Relaxed structures: MgCdZn4O6

Biaxial strain was applied to MgCdZn4O6 in the (001) plane. Positive strain is tensile. Indices refer to the conventional cell of the ordered crystal (P2/m). On the hexagonal axes of the simpler crystal in which Mg and Cd aren't told apart, (001) is of the type {0001}. The atoms and the rest of the lattice relaxed, so that the only stress is the imposed one.

MgCdZn4O6 (P2/m), relaxed in PBE (SIESTA):
{"group": "P2/m", "cell": {"a": 5.411, "b": 3.107, "c": 7.608, "beta": 90.08}, "sites": [["Cd", "1e", 0.5, 0.5, 0], ["Mg", "1a", 0, 0, 0], ["O", "1c", 0, 0, 0.5], ["O", "1h", 0.5, 0.5, 0.5], ["O", "2m", 0.3169, 0, 0.1833], ["O", "2n", 0.1522, 0.5, 0.8302], ["Zn", "2m", 0.3324, 0, 0.6623], ["Zn", "2n", 0.165, 0.5, 0.3392]]}

MgCdZn4O6 (P2/m), -1.6% biaxial strain in the (001) plane, relaxed in r2SCAN (VASP):
{"group": "P2/m", "cell": {"a": 5.272, "b": 3.019, "c": 7.614, "beta": 90.05}, "sites": [["Cd", "1e", 0.5, 0.5, 0], ["Mg", "1a", 0, 0, 0], ["O", "1c", 0, 0, 0.5], ["O", "1h", 0.5, 0.5, 0.5], ["O", "2m", 0.3169, 0, 0.1839], ["O", "2n", 0.1509, 0.5, 0.8317], ["Zn", "2m", 0.3323, 0, 0.6633], ["Zn", "2n", 0.1645, 0.5, 0.3394]]}

MgCdZn4O6 (P2/m), -1.6% biaxial strain in the (001) plane, relaxed in PBEsol (VASP):
{"group": "P2/m", "cell": {"a": 5.267, "b": 3.019, "c": 7.611, "beta": 90.07}, "sites": [["Cd", "1e", 0.5, 0.5, 0], ["Mg", "1a", 0, 0, 0], ["O", "1c", 0, 0, 0.5], ["O", "1h", 0.5, 0.5, 0.5], ["O", "2m", 0.3176, 0, 0.1844], ["O", "2n", 0.1512, 0.5, 0.831], ["Zn", "2m", 0.3326, 0, 0.6638], ["Zn", "2n", 0.1648, 0.5, 0.3401]]}

MgCdZn4O6 (P2/m), -1.6% biaxial strain in the (001) plane, relaxed in PBE (SIESTA):
{"group": "P2/m", "cell": {"a": 5.324, "b": 3.057, "c": 7.701, "beta": 90.15}, "sites": [["Cd", "1e", 0.5, 0.5, 0], ["Mg", "1a", 0, 0, 0], ["O", "1c", 0, 0, 0.5], ["O", "1h", 0.5, 0.5, 0.5], ["O", "2m", 0.3183, 0, 0.1839], ["O", "2n", 0.1513, 0.5, 0.831], ["Zn", "2m", 0.3322, 0, 0.6632], ["Zn", "2n", 0.1649, 0.5, 0.3398]]}

MgCdZn4O6 (P2/m), -0.8% biaxial strain in the (001) plane, relaxed in r2SCAN (VASP):
{"group": "P2/m", "cell": {"a": 5.315, "b": 3.044, "c": 7.565, "beta": 90.04}, "sites": [["Cd", "1e", 0.5, 0.5, 0], ["Mg", "1a", 0, 0, 0], ["O", "1c", 0, 0, 0.5], ["O", "1h", 0.5, 0.5, 0.5], ["O", "2m", 0.3161, 0, 0.1834], ["O", "2n", 0.1514, 0.5, 0.8313], ["Zn", "2m", 0.3324, 0, 0.6628], ["Zn", "2n", 0.1643, 0.5, 0.3389]]}

MgCdZn4O6 (P2/m), -0.8% biaxial strain in the (001) plane, relaxed in PBEsol (VASP):
{"group": "P2/m", "cell": {"a": 5.31, "b": 3.044, "c": 7.559, "beta": 90.05}, "sites": [["Cd", "1e", 0.5, 0.5, 0], ["Mg", "1a", 0, 0, 0], ["O", "1c", 0, 0, 0.5], ["O", "1h", 0.5, 0.5, 0.5], ["O", "2m", 0.317, 0, 0.184], ["O", "2n", 0.1515, 0.5, 0.8306], ["Zn", "2m", 0.3325, 0, 0.6634], ["Zn", "2n", 0.1646, 0.5, 0.3399]]}

MgCdZn4O6 (P2/m), -0.8% biaxial strain in the (001) plane, relaxed in PBE (SIESTA):
{"group": "P2/m", "cell": {"a": 5.368, "b": 3.082, "c": 7.656, "beta": 90.11}, "sites": [["Cd", "1e", 0.5, 0.5, 0], ["Mg", "1a", 0, 0, 0], ["O", "1c", 0, 0, 0.5], ["O", "1h", 0.5, 0.5, 0.5], ["O", "2m", 0.3177, 0, 0.1836], ["O", "2n", 0.1518, 0.5, 0.8306], ["Zn", "2m", 0.3326, 0, 0.6629], ["Zn", "2n", 0.1651, 0.5, 0.3396]]}

MgCdZn4O6 (P2/m), +0.8% biaxial strain in the (001) plane, relaxed in r2SCAN (VASP):
{"group": "P2/m", "cell": {"a": 5.4, "b": 3.093, "c": 7.471, "beta": 90.03}, "sites": [["Cd", "1e", 0.5, 0.5, 0], ["Mg", "1a", 0, 0, 0], ["O", "1c", 0, 0, 0.5], ["O", "1h", 0.5, 0.5, 0.5], ["O", "2m", 0.3143, 0, 0.8177], ["O", "2n", 0.1522, 0.5, 0.1696], ["Zn", "2m", 0.3313, 0, 0.338], ["Zn", "2n", 0.164, 0.5, 0.6618]]}

MgCdZn4O6 (P2/m), +0.8% biaxial strain in the (001) plane, relaxed in PBEsol (VASP):
{"group": "P2/m", "cell": {"a": 5.395, "b": 3.093, "c": 7.456, "beta": 90.01}, "sites": [["Cd", "1e", 0.5, 0.5, 0], ["Mg", "1a", 0, 0, 0], ["O", "1c", 0, 0, 0.5], ["O", "1h", 0.5, 0.5, 0.5], ["O", "2m", 0.3155, 0, 0.8169], ["O", "2n", 0.1523, 0.5, 0.1703], ["Zn", "2m", 0.3318, 0, 0.3375], ["Zn", "2n", 0.1643, 0.5, 0.6607]]}

MgCdZn4O6 (P2/m), +0.8% biaxial strain in the (001) plane, relaxed in PBE (SIESTA):
{"group": "P2/m", "cell": {"a": 5.454, "b": 3.132, "c": 7.559, "beta": 90.02}, "sites": [["Cd", "1e", 0.5, 0.5, 0], ["Mg", "1a", 0, 0, 0], ["O", "1c", 0, 0, 0.5], ["O", "1h", 0.5, 0.5, 0.5], ["O", "2m", 0.3162, 0, 0.1829], ["O", "2n", 0.1524, 0.5, 0.8298], ["Zn", "2m", 0.3317, 0, 0.6618], ["Zn", "2n", 0.1641, 0.5, 0.3387]]}

MgCdZn4O6 (P2/m), +1.6% biaxial strain in the (001) plane, relaxed in r2SCAN (VASP):
{"group": "P2/m", "cell": {"a": 5.443, "b": 3.117, "c": 7.424, "beta": 90.08}, "sites": [["Cd", "1e", 0.5, 0.5, 0], ["Mg", "1a", 0, 0, 0], ["O", "1c", 0, 0, 0.5], ["O", "1h", 0.5, 0.5, 0.5], ["O", "2m", 0.3132, 0, 0.8183], ["O", "2n", 0.1527, 0.5, 0.1701], ["Zn", "2m", 0.3307, 0, 0.3385], ["Zn", "2n", 0.1638, 0.5, 0.6621]]}

MgCdZn4O6 (P2/m), +1.6% biaxial strain in the (001) plane, relaxed in PBEsol (VASP):
{"group": "P2/m", "cell": {"a": 5.438, "b": 3.117, "c": 7.405, "beta": 90.05}, "sites": [["Cd", "1e", 0.5, 0.5, 0], ["Mg", "1a", 0, 0, 0], ["O", "1c", 0, 0, 0.5], ["O", "1h", 0.5, 0.5, 0.5], ["O", "2m", 0.3145, 0, 0.8174], ["O", "2n", 0.1527, 0.5, 0.1708], ["Zn", "2m", 0.3314, 0, 0.338], ["Zn", "2n", 0.1642, 0.5, 0.6611]]}

MgCdZn4O6 (P2/m), +1.6% biaxial strain in the (001) plane, relaxed in PBE (SIESTA):
{"group": "P2/m", "cell": {"a": 5.498, "b": 3.157, "c": 7.513, "beta": 90.0}, "sites": [["Cd", "1e", 0.5, 0.5, 0], ["Mg", "1a", 0, 0, 0], ["O", "1c", 0, 0, 0.5], ["O", "1h", 0.5, 0.5, 0.5], ["O", "2m", 0.316, 0, 0.8174], ["O", "2n", 0.153, 0.5, 0.1706], ["Zn", "2m", 0.3322, 0, 0.3382], ["Zn", "2n", 0.1646, 0.5, 0.6614]]}

MgCdZn4O6 (P2/m), +1.6% biaxial strain in the (001) plane, other dimensions held, relaxed in r2SCAN (VASP):
{"group": "P2/m", "cell": {"a": 5.443, "b": 3.117, "c": 7.519, "beta": 90.02}, "sites": [["Cd", "1e", 0.5, 0.5, 0], ["Mg", "1a", 0, 0, 0], ["O", "1c", 0, 0, 0.5], ["O", "1h", 0.5, 0.5, 0.5], ["O", "2m", 0.3144, 0, 0.182], ["O", "2n", 0.1526, 0.5, 0.8303], ["Zn", "2m", 0.3311, 0, 0.6615], ["Zn", "2n", 0.1641, 0.5, 0.3377]]}

MgCdZn4O6 (P2/m), +1.6% biaxial strain in the (001) plane, other dimensions held, relaxed in PBEsol (VASP):
{"group": "P2/m", "cell": {"a": 5.438, "b": 3.117, "c": 7.507, "beta": 90.04}, "sites": [["Cd", "1e", 0.5, 0.5, 0], ["Mg", "1a", 0, 0, 0], ["O", "1c", 0, 0, 0.5], ["O", "1h", 0.5, 0.5, 0.5], ["O", "2m", 0.3156, 0, 0.1829], ["O", "2n", 0.1528, 0.5, 0.8296], ["Zn", "2m", 0.3317, 0, 0.6619], ["Zn", "2n", 0.1642, 0.5, 0.3387]]}

MgCdZn4O6 (P2/m), +1.6% biaxial strain in the (001) plane, other dimensions held, relaxed in PBE (SIESTA):
{"group": "P2/m", "cell": {"a": 5.498, "b": 3.157, "c": 7.608, "beta": 90.08}, "sites": [["Cd", "1e", 0.5, 0.5, 0], ["Mg", "1a", 0, 0, 0], ["O", "1c", 0, 0, 0.5], ["O", "1h", 0.5, 0.5, 0.5], ["O", "2m", 0.3169, 0, 0.183], ["O", "2n", 0.1531, 0.5, 0.8295], ["Zn", "2m", 0.3322, 0, 0.6615], ["Zn", "2n", 0.165, 0.5, 0.3392]]}
